Monoclinic Na2CoNiO4 from first principles

The starting structure is that of LiNiO2 (R-3m), with half of the Ni replaced by Co and Li replaced by Na in one ordered arrangement.

The geometry is from PBEsol (VASP, 520 eV cutoff) under symmetry constraints. Values from the machine-learned potential MACE-MPA-0 follow a separate relaxation.

Computing times, on virtual CPUs of a shared Intel Xeon server
Method | k-points | One run
PBEsol (VASP) | 13×13×7 | 5.3 min on 8 CPUs
MACE-MPA-0 | n/a | under 1 s on 1 CPU
One run is the wall time to compute the 8-atom cell from scratch, at fixed geometry with those k-points, plus any analysis of its bands, orbitals and charges, which differs between methods.

PBEsol often misses the gap of magnetic compounds like this one. The density of states is a broadened average over interpolated bands, and can be 20% or more from the value at the Fermi level itself. The spins were started parallel, and another order may lie lower.

Monoclinic, C2/m (No. 12), with a = 10.422 Å, b = 2.890 Å, c = 5.116 Å, β = 99.0°
O 4i (0.0921, 0, 0.855), 4i (0.5971, 0, 0.383)
Na 4i (0.2463, 0, 0.249)
Co 2c (0, 0, 1/2)
Ni 2b (0, 1/2, 0)

Property | Method and value
Formation energy (eV/atom) | PBEsol gives −1.298
Spin moment per atom (μB) | PBEsol gives 0.13
Volume per atom (Å³) | PBEsol gives 9.51, MACE-MPA-0 gives 10.23
Bulk modulus (GPa) | MACE-MPA-0 gives 107
Density of states at E_F (states/eV per atom) | PBEsol gives 0.36

It has no band gap in PBEsol, and the states at the Fermi level are mainly Ni d, O p and Co d.

A sample of this composition has been made, with a cell that fits R-3m (Vassilaras et al., 2017).

At 0 K, MACE-MPA-0 finds no imaginary vibration in a supercell of 64 atoms.